Relaxed structures: ZrC

In ZrC, every Zr atom was replaced by Ti, Nb or Hf. Each began in the structure of ZrC, and the atoms and the lattice relaxed within its symmetry.

NbC (Fm-3m), held on the lattice of ZrC, relaxed in PBEsol:
{"group": "Fm-3m", "cell": {"a": 4.669}, "sites": [["C", "4b", 0, 0, 0.5], ["Nb", "4a", 0, 0, 0]]}
